Relaxed structures: CoFe

Biaxial strain was applied to CoFe in the (110) plane. Positive strain is tensile. The atoms and the rest of the lattice relaxed, so that the only stress is the imposed one.

CoFe (Pm-3m), spin-polarized, relaxed in BEEF-vdW (VASP):
{"group": "Pm-3m", "cell": {"a": 2.852}, "sites": [["Co", "1b", 0.5, 0.5, 0.5], ["Fe", "1a", 0, 0, 0]]}

CoFe (Pm-3m), +1.5% biaxial strain in the (110) plane, spin-polarized, relaxed in PBEsol (VASP):
{"group": "Cmmm", "cell": {"a": 3.915, "b": 4.018, "c": 2.841}, "sites": [["Co", "2c", 0, 0.5, 0.5], ["Fe", "2a", 0, 0, 0]]}

CoFe (Pm-3m), +1.5% biaxial strain in the (110) plane, spin-polarized, relaxed in LDA (our DFT code):
{"group": "Cmmm", "cell": {"a": 3.864, "b": 3.968, "c": 2.806}, "sites": [["Co", "2c", 0, 0.5, 0.5], ["Fe", "2a", 0, 0, 0]]}

CoFe (Pm-3m), +1.5% biaxial strain in the (110) plane, spin-polarized, relaxed in r2SCAN (our DFT code):
{"group": "Cmmm", "cell": {"a": 3.98, "b": 4.074, "c": 2.881}, "sites": [["Co", "2c", 0, 0.5, 0.5], ["Fe", "2a", 0, 0, 0]]}

CoFe (Pm-3m), +3% biaxial strain in the (110) plane, spin-polarized, relaxed in PBEsol (VASP):
{"group": "Cmmm", "cell": {"a": 3.871, "b": 4.077, "c": 2.883}, "sites": [["Co", "2c", 0, 0.5, 0.5], ["Fe", "2a", 0, 0, 0]]}

CoFe (Pm-3m), +3% biaxial strain in the (110) plane, spin-polarized, relaxed in LDA (our DFT code):
{"group": "Cmmm", "cell": {"a": 3.82, "b": 4.027, "c": 2.847}, "sites": [["Co", "2c", 0, 0.5, 0.5], ["Fe", "2a", 0, 0, 0]]}

CoFe (Pm-3m), +3% biaxial strain in the (110) plane, spin-polarized, relaxed in r2SCAN (our DFT code):
{"group": "Cmmm", "cell": {"a": 3.944, "b": 4.135, "c": 2.924}, "sites": [["Co", "2c", 0, 0.5, 0.5], ["Fe", "2a", 0, 0, 0]]}

CoFe (Pm-3m), +4.5% biaxial strain in the (110) plane, spin-polarized, relaxed in PBEsol (VASP):
{"group": "Cmmm", "cell": {"a": 3.825, "b": 4.137, "c": 2.925}, "sites": [["Co", "2c", 0, 0.5, 0.5], ["Fe", "2a", 0, 0, 0]]}

CoFe (Pm-3m), +4.5% biaxial strain in the (110) plane, spin-polarized, relaxed in LDA (our DFT code):
{"group": "Cmmm", "cell": {"a": 3.774, "b": 4.085, "c": 2.889}, "sites": [["Co", "2c", 0, 0.5, 0.5], ["Fe", "2a", 0, 0, 0]]}

CoFe (Pm-3m), +4.5% biaxial strain in the (110) plane, spin-polarized, relaxed in BEEF-vdW (VASP):
{"group": "Cmmm", "cell": {"a": 3.907, "b": 4.214, "c": 2.98}, "sites": [["Co", "2c", 0, 0.5, 0.5], ["Fe", "2a", 0, 0, 0]]}

CoFe (Pm-3m), +4.5% biaxial strain in the (110) plane, spin-polarized, relaxed in r2SCAN (our DFT code):
{"group": "Cmmm", "cell": {"a": 3.908, "b": 4.195, "c": 2.966}, "sites": [["Co", "2c", 0, 0.5, 0.5], ["Fe", "2a", 0, 0, 0]]}

CoFe (Pm-3m), +4.5% biaxial strain in the (110) plane, other dimensions held, spin-polarized, relaxed in PBEsol (VASP):
{"group": "Cmmm", "cell": {"a": 3.958, "b": 4.137, "c": 2.925}, "sites": [["Co", "2c", 0, 0.5, 0.5], ["Fe", "2a", 0, 0, 0]]}

CoFe (Pm-3m), +4.5% biaxial strain in the (110) plane, other dimensions held, spin-polarized, relaxed in LDA (our DFT code):
{"group": "Cmmm", "cell": {"a": 3.91, "b": 4.085, "c": 2.889}, "sites": [["Co", "2c", 0, 0.5, 0.5], ["Fe", "2a", 0, 0, 0]]}

CoFe (Pm-3m), +4.5% biaxial strain in the (110) plane, other dimensions held, spin-polarized, relaxed in r2SCAN (our DFT code):
{"group": "Cmmm", "cell": {"a": 4.014, "b": 4.195, "c": 2.966}, "sites": [["Co", "2c", 0, 0.5, 0.5], ["Fe", "2a", 0, 0, 0]]}
